ZrGaAl (P4/nmm)

ZrGaAl was modelled from HfGaAl (P4/nmm) by replacing Hf by Zr.

Method
Structure relaxed by r2SCAN in our DFT code. Relaxed separately: PBEsol (our DFT code).

Computing times, on virtual CPUs of a shared AMD EPYC server
Method | k-points | One run
r2SCAN (our DFT code) | 10×10×6 | 48 s on 1 CPU
PBEsol (our DFT code) | 10×10×6 | 28 s on 1 CPU
r2SCAN-L (VASP) | 10×10×6 | not given
LAK (VASP) | 10×10×6 | not given
HSE06 (our DFT code) | 8×8×5 | 47 s on 4 CPUs
One run is the wall time to compute the 6-atom cell from scratch, at fixed geometry with those k-points, plus any analysis of its bands, orbitals and charges, which differs between methods.

The plasma energy is the unscreened one, from the bands' slopes on the Fermi surface, which was sampled on a fine grid of its own, and not on the k-mesh. It is not the plasmon's energy, which is shifted by transitions between bands. Among metals that have been measured, Drude fits to optical data mostly come within 10% of such values for simple and noble metals. They are up to about 40% lower for transition metals and their compounds, and lower still for strongly correlated ones. The mean over directions is a root mean square. The resistivity is only the part that phonons cause in a perfect, ordered crystal, by the Boltzmann equation with harmonic phonons and no thermal expansion. In tests, half of 74 compounds measured 1.1 to 2 times r2SCAN's value, or 1.2 to 2.1 times PBEsol's, in part from their defects. A quarter measured more, carbides often several times as much, and a few about a third less than was computed. The mean over directions is the inverse of the mean conductivity, and is near a polycrystal's value.

Structure
The crystal is tetragonal (P4/nmm). Its primitive cell in fractional coordinates:
a, b, c = 3.906, 3.906, 7.014 Å; α, β, γ = 90°, 90°, 90°
Al 0 0 0
Al 0.5 0.5 0
Ga 0.5 0 0.7315
Ga 0 0.5 0.2685
Zr 0.5 0 0.338
Zr 0 0.5 0.662

Stability
At 0 K, r2SCAN finds no imaginary vibration in a supercell of 192 atoms.

Properties
Method | Formation energy (eV/atom) | Volume per atom (Å³) | Resistivity from phonons at 300 K (mean over directions), in μΩ cm | Drude plasma energy (mean over directions), in eV
r2SCAN | −0.575 | 17.83 | 26.1 | 3.60
PBEsol | −0.545 | 17.55 | 24.8 | 3.67

It has no band gap in r2SCAN, and the states at the Fermi level are mainly Zr d. It has none in HSE06 either.